Computed properties of HfNb2TiO8 (Pmm2)

This crystal was built from HfZr2TiO8 (Pmm2; itself made from HfO2 by substitution) by replacing Zr by Nb.

The geometry is from PBEsol (VASP, 520 eV cutoff) under symmetry constraints. Values from the machine-learned potential SevenNet-l3i5 follow a separate relaxation.

Computing times, on virtual CPUs of a shared server
Method | k-points | One run
PBEsol (VASP) | 9×9×3 | 6.1 min on 4 CPUs
SevenNet-l3i5 | n/a | under 1 s on 1 CPU
One run is the wall time to compute the 12-atom cell from scratch, at fixed geometry with those k-points, plus any analysis of its bands, orbitals and charges, which differs between methods.

A machine-learned potential finds that this structure, once disturbed, distorts and gains at least 44 meV per atom. The density of states is a broadened average over interpolated bands, and can be 20% or more from the value at the Fermi level itself. The orbitals' densities at the program's own Fermi level add up to more than the PBEsol density of states. Two such values in three are over 10% too low, and some by half. PBEsol often misses the gap of magnetic compounds like this one. The spins were started parallel, and another order may lie lower.

The crystal is orthorhombic (Pmm2). Its primitive cell in POSCAR format:
HfNb2TiO8
1.0
3.4925 0 0
0 3.5024 0
0 0 10.104
O Ti Nb Hf
8 1 2 1
Direct
0 0.5 0.3444
0.5 0 0.3981
0.5 0 0.1521
0 0.5 0.0959
0 0.5 0.8482
0.5 0 0.9049
0.5 0 0.6562
0 0.5 0.6021
0.5 0.5 0.7479
0.5 0.5 0.2503
0 0 0.9929
0 0 0.5071

At 0 K, SevenNet-l3i5 finds it unstable, with imaginary vibration at the zone centre (down to 67i cm⁻¹).

Formation energy (eV/atom): PBEsol gives −2.905, SevenNet-l3i5 gives −2.742
Spin moment per atom (μB): PBEsol gives 0.04
Volume per atom (Å³): PBEsol gives 10.30, SevenNet-l3i5 gives 10.95
Density of states within 0.4 eV of E_F (states/eV per atom): PBEsol gives 0.56

It has no band gap in PBEsol, and the states at the Fermi level are mainly Nb d and Ti d. PBEsol in the program GPAW has no result, as it didn't converge within the allowed steps.